Computed properties of Na2Li4AcScP4 (C2/m)

This crystal was modelled from NaLi2AcP2 (P-3m1) by replacing 50% of the Ac by Sc in an ordered pattern.

How was it computed?
The geometry is from HSE06 (our DFT code, 590 eV cutoff) under symmetry constraints. Values from r2SCAN (our DFT code) and the machine-learned potential PET-OMat-S follow a separate relaxation.

Computing times, on virtual CPUs of a shared AMD EPYC server
Method | k-points | One run
HSE06 (our DFT code) | 5×5×5 | 71 s on 6 CPUs
r2SCAN (our DFT code) | 6×6×6 | 2.1 min on 1 CPU
r2SCAN+rVV10 (VASP) | 6×6×6 | not given
HSEsol (our DFT code) | 4×4×4 | 2.3 min on 4 CPUs
PET-OMat-S | n/a | under 1 s on 1 CPU
One run is the wall time to compute the 12-atom cell from scratch, at fixed geometry with those k-points, plus any analysis of its bands, orbitals and charges, which differs between methods. Semilocal runs correct the energies, forces and stresses of HSE06 (our DFT code) and HSEsol (our DFT code) for a coarse k-mesh, and a single run's time leaves them out.

Spin-orbit coupling is left out of the properties listed below, though the crystal holds Ac. The formation energy's elemental references include orthorhombic P.

Where are the atoms?
The crystal is monoclinic, C2/m (No. 12), with a = 15.801 Å, b = 4.243 Å, c = 7.368 Å, β = 117.5°. Its sites are Li 4i (0.6663, 0, 0.001), 4i (0.1674, 0, 0.496); Na 4i (0.2467, 0, 0.241); P 4i (0.6193, 0, 0.271), 4i (0.1235, 0, 0.806); Sc 2a (0, 0, 0); Ac 2d (0, 1/2, 1/2).

What is known of its stability?
At 0 K, HSE06 finds no imaginary vibration at the zone centre. Its HSE06 energy of mixing from NaLi2AcP2 and NaLi2ScP2 in the P-3m1 structure is +57 meV/atom.

What does the calculation predict?
Band gap (eV): HSE06 gives 1.16, r2SCAN gives 0.82
Formation energy (eV/atom): HSE06 gives −0.935, r2SCAN gives −0.970, PET-OMat-S gives −0.826
Volume per atom (Å³): HSE06 gives 18.25, r2SCAN gives 18.41, PET-OMat-S gives 18.57
Bulk modulus (GPa): PET-OMat-S gives 43

In HSE06 the gap is direct in this ordered cell. PBEsol in our DFT code disagrees on the band gap, giving 0.47 eV. All-electron PBEsol in the program FLEUR disagrees on the band gap, giving 0.49 eV. OFR2 in the program VASP has no result, as its relaxation didn't settle in 14 steps.